Relaxed structures: Yb7Au3

In Yb7Au3, one Yb atom in 28 (site 1 of 3) was replaced by Ca, Ti or Zr. All runs used one cell of 40 atoms, in which the atoms and the lattice relaxed.

Yb7Au3 (P63mc), relaxed in N12 (VASP):
{"group": "P6_3mc", "cell": {"a": 10.213, "c": 6.234}, "sites": [["Au", "6c", 0.1886, 0.3771, 0.7224], ["Yb", "2b", "1/3", "2/3", 0.5011], ["Yb", "6c", 0.0808, 0.5404, 0.9942], ["Yb", "6c", 0.1264, 0.2527, 0.27]]}

Ca substituting for Yb (site 1 of 3) in Yb7Au3 (P63mc), 1 in 28, relaxed in r2SCAN (our DFT code):
{"group": "P3m1", "cell": {"a": 10.151, "c": 12.784}, "sites": [["Au", "3d", 0.1882, 0.3764, 0.889], ["Au", "3d", 0.1896, 0.3793, 0.3917], ["Au", "3d", 0.3791, 0.1896, 0.6411], ["Au", "3d", 0.3792, 0.1896, 0.1424], ["Ca", "1b", "1/3", "2/3", 0.0075], ["Yb", "1b", "1/3", "2/3", 0.5084], ["Yb", "1c", "2/3", "1/3", 0.2589], ["Yb", "1c", "2/3", "1/3", 0.7578], ["Yb", "3d", 0.0772, 0.5386, 0.2538], ["Yb", "3d", 0.0782, 0.5391, 0.7527], ["Yb", "3d", 0.1255, 0.2511, 0.109], ["Yb", "3d", 0.1265, 0.2529, 0.6102], ["Yb", "3d", 0.2522, 0.1261, 0.3602], ["Yb", "3d", 0.2529, 0.1265, 0.859], ["Yb", "3d", 0.5395, 0.0791, 0.5031], ["Yb", "3d", 0.5409, 0.0818, 0.003]]}

Ca substituting for Yb (site 1 of 3) in Yb7Au3 (P63mc), 1 in 28, relaxed in PBEsol (our DFT code):
{"group": "P3m1", "cell": {"a": 10.065, "c": 12.475}, "sites": [["Au", "3d", 0.1886, 0.3771, 0.8877], ["Au", "3d", 0.1898, 0.3797, 0.3901], ["Au", "3d", 0.3795, 0.1897, 0.6397], ["Au", "3d", 0.38, 0.19, 0.1412], ["Ca", "1b", "1/3", "2/3", 0.0083], ["Yb", "1b", "1/3", "2/3", 0.5093], ["Yb", "1c", "2/3", "1/3", 0.2605], ["Yb", "1c", "2/3", "1/3", 0.7587], ["Yb", "3d", 0.0756, 0.5378, 0.2514], ["Yb", "3d", 0.077, 0.5385, 0.7503], ["Yb", "3d", 0.1255, 0.2511, 0.1125], ["Yb", "3d", 0.1266, 0.2533, 0.6135], ["Yb", "3d", 0.2525, 0.1262, 0.3636], ["Yb", "3d", 0.2532, 0.1266, 0.8624], ["Yb", "3d", 0.5389, 0.0778, 0.5008], ["Yb", "3d", 0.5406, 0.0811, 0.0005]]}

Ca substituting for Yb (site 1 of 3) in Yb7Au3 (P63mc), 1 in 28, relaxed in N12 (VASP):
{"group": "P3m1", "cell": {"a": 10.236, "c": 12.456}, "sites": [["Au", "3d", 0.1867, 0.3734, 0.8847], ["Au", "3d", 0.1886, 0.3771, 0.3893], ["Au", "3d", 0.3769, 0.1885, 0.1399], ["Au", "3d", 0.3771, 0.1886, 0.6378], ["Ca", "1b", "1/3", "2/3", 0.0023], ["Yb", "1b", "1/3", "2/3", 0.4999], ["Yb", "1c", "2/3", "1/3", 0.2502], ["Yb", "1c", "2/3", "1/3", 0.7486], ["Yb", "3d", 0.0799, 0.54, 0.7529], ["Yb", "3d", 0.0804, 0.5402, 0.2536], ["Yb", "3d", 0.1263, 0.2526, 0.1142], ["Yb", "3d", 0.1266, 0.2533, 0.6165], ["Yb", "3d", 0.2523, 0.1261, 0.366], ["Yb", "3d", 0.2536, 0.1268, 0.8645], ["Yb", "3d", 0.5404, 0.0808, 0.5028], ["Yb", "3d", 0.5416, 0.0831, 0.0036]]}

Zr substituting for Yb (site 1 of 3) in Yb7Au3 (P63mc), 1 in 28, relaxed in r2SCAN (our DFT code):
{"group": "P3m1", "cell": {"a": 10.054, "c": 12.826}, "sites": [["Au", "3d", 0.1901, 0.3803, 0.3926], ["Au", "3d", 0.1953, 0.3906, 0.8967], ["Au", "3d", 0.3794, 0.1897, 0.1396], ["Au", "3d", 0.381, 0.1905, 0.643], ["Yb", "1b", "1/3", "2/3", 0.511], ["Yb", "1c", "2/3", "1/3", 0.2581], ["Yb", "1c", "2/3", "1/3", 0.7617], ["Yb", "3d", 0.0801, 0.54, 0.7525], ["Yb", "3d", 0.0858, 0.5429, 0.2488], ["Yb", "3d", 0.1256, 0.2513, 0.6089], ["Yb", "3d", 0.1292, 0.2584, 0.1085], ["Yb", "3d", 0.251, 0.1255, 0.8603], ["Yb", "3d", 0.2515, 0.1258, 0.3567], ["Yb", "3d", 0.5344, 0.0688, 0.003], ["Yb", "3d", 0.539, 0.078, 0.5006], ["Zr", "1b", "1/3", "2/3", 0.014]]}

Zr substituting for Yb (site 1 of 3) in Yb7Au3 (P63mc), 1 in 28, relaxed in PBEsol (our DFT code):
{"group": "P3m1", "cell": {"a": 9.926, "c": 12.628}, "sites": [["Au", "3d", 0.1909, 0.3818, 0.3929], ["Au", "3d", 0.1961, 0.3922, 0.896], ["Au", "3d", 0.381, 0.1905, 0.1393], ["Au", "3d", 0.3831, 0.1915, 0.6434], ["Yb", "1b", "1/3", "2/3", 0.5147], ["Yb", "1c", "2/3", "1/3", 0.261], ["Yb", "1c", "2/3", "1/3", 0.7664], ["Yb", "3d", 0.0772, 0.5386, 0.7496], ["Yb", "3d", 0.0847, 0.5423, 0.2468], ["Yb", "3d", 0.1252, 0.2504, 0.6104], ["Yb", "3d", 0.1288, 0.2577, 0.1096], ["Yb", "3d", 0.2503, 0.1251, 0.8619], ["Yb", "3d", 0.2507, 0.1254, 0.3576], ["Yb", "3d", 0.5332, 0.0665, 0.0007], ["Yb", "3d", 0.5383, 0.0766, 0.4982], ["Zr", "1b", "1/3", "2/3", 0.0171]]}
